Relaxed structures: SiO2

In SiO2, a fraction x of the Si atoms was replaced by Sn. Every composition used one cell of 12 atoms with 4 of these sites, and the atoms and the lattice relaxed.

SiO2 (P6322), relaxed in optB88-vdW (CP2K):
{"group": "P6_322", "cell": {"a": 4.982, "c": 8.624}, "sites": [["O", "2c", "1/3", "2/3", 0.25], ["O", "6g", 0, 0.3946, 0], ["Si", "4f", "1/3", "2/3", 0.0631]]}

SnSiO4 (P63), unstable to distortion according to a learned potential, relaxed in r2SCAN+D3(BJ) (our DFT code):
{"group": "P6_3", "cell": {"a": 5.275, "c": 9.376}, "sites": [["O", "2b", "1/3", "2/3", 0.2651], ["O", "6c", 0.0363, 0.6496, 0.4957], ["Si", "2b", "1/3", "2/3", 0.436], ["Sn", "2b", "1/3", "2/3", 0.0617]]}

SnSiO4 (P63), unstable to distortion according to a learned potential, relaxed in optB88-vdW (CP2K):
{"group": "P6_3", "cell": {"a": 5.277, "c": 9.467}, "sites": [["O", "2b", "1/3", "2/3", 0.2653], ["O", "6c", 0.0385, 0.6597, 0.4959], ["Si", "2b", "1/3", "2/3", 0.4356], ["Sn", "2b", "1/3", "2/3", 0.0614]]}

SnO2 (P6322), unstable to distortion according to a learned potential, relaxed in r2SCAN+D3(BJ) (our DFT code):
{"group": "P6_322", "cell": {"a": 5.646, "c": 10.309}, "sites": [["O", "2c", "1/3", "2/3", 0.25], ["O", "6g", 0, 0.3561, 0], ["Sn", "4f", "1/3", "2/3", 0.0646]]}
